Relaxed structures: SbSI

In SbSI, one Sb atom in 8 was replaced by Sn, Pb or Bi. All runs used one cell of 24 atoms, in which the atoms and the lattice relaxed.

Sn substituting for Sb in SbSI (Pnma), 1 in 8, relaxed in PBE+D3(BJ) (VASP):
24
Lattice="0 -8.0616 0 8.4436 0 -0.0826 -0.1 4.0308 10.1748" pbc="T T T"
S 7.117 -5.038 0.396
S 7.106 -1.008 0.389
Sb 1.045 -5.039 1.275
Sb 1.031 -1.008 1.289
I 4.167 -7.074 1.674
I 4.167 -3.003 1.674
I 8.266 -3.022 3.265
I 8.266 1.007 3.265
Sn 5.168 -5.039 3.761
Sb 5.263 -1.008 3.839
S 2.843 -1.008 4.52
S 2.741 -5.039 4.579
S 5.509 -3.015 5.547
S 5.509 1 5.547
Sb 3.099 -3.033 6.269
Sb 3.099 1.018 6.269
I 0.051 -1.008 6.83
I 0.033 -5.038 6.862
I 4.267 -1.008 8.392
I 4.227 3.023 8.373
Sb 7.316 -3.019 8.828
Sb 7.316 1.003 8.828
S 1.258 -3.017 9.718
S 1.258 1.002 9.718

Pb substituting for Sb in SbSI (Pnma), 1 in 8, relaxed in PBE+D3(BJ) (VASP):
24
Lattice="0 -8.0589 0 8.5007 0 -0.0022 -0.0028 4.0295 10.1354" pbc="T T T"
S 7.149 -5.037 0.516
S 7.117 -1.007 0.495
Sb 1.073 -5.037 1.219
Sb 1.038 -1.007 1.205
I 4.036 -7.088 1.715
I 4.036 -2.985 1.715
I 8.465 -3.005 3.351
I 8.465 0.991 3.351
Pb 5.615 -5.037 3.639
Sb 5.346 -1.007 3.906
S 2.91 -1.007 4.536
S 2.927 -5.037 4.602
S 5.635 -2.91 5.632
S 5.635 0.895 5.632
Sb 3.239 -3.059 6.25
Sb 3.239 1.044 6.25
I 0.028 -5.037 6.832
I 0.112 -1.007 6.832
I 4.317 3.022 8.407
I 4.27 -1.007 8.529
Sb 7.376 -3.019 8.881
Sb 7.376 1.004 8.881
S 1.285 -3.023 9.612
S 1.285 1.008 9.612

Bi substituting for Sb in SbSI (Pnma), 1 in 8, relaxed in PBE+D3(BJ) (VASP):
24
Lattice="0 -8.1348 0 8.4297 0 0.0143 0.0173 4.0674 10.1278" pbc="T T T"
S 7.103 -5.084 0.519
S 7.081 -1.017 0.509
Sb 1.072 -5.084 1.242
Sb 1.043 -1.017 1.23
I 4.122 -7.132 1.707
I 4.122 -3.036 1.707
I 8.362 -3.058 3.357
I 8.362 1.024 3.357
Bi 5.371 -5.084 3.735
Sb 5.28 -1.017 3.848
S 2.89 -5.084 4.604
S 2.883 -1.017 4.577
S 5.572 -2.995 5.58
S 5.572 0.961 5.58
Sb 3.178 -3.055 6.313
Sb 3.178 1.022 6.313
I 0.06 -5.084 6.82
I 0.1 -1.017 6.827
I 4.293 -1.017 8.43
I 4.327 3.051 8.383
Sb 7.363 -3.05 8.897
Sb 7.363 1.016 8.897
S 1.332 -3.057 9.637
S 1.332 1.023 9.637
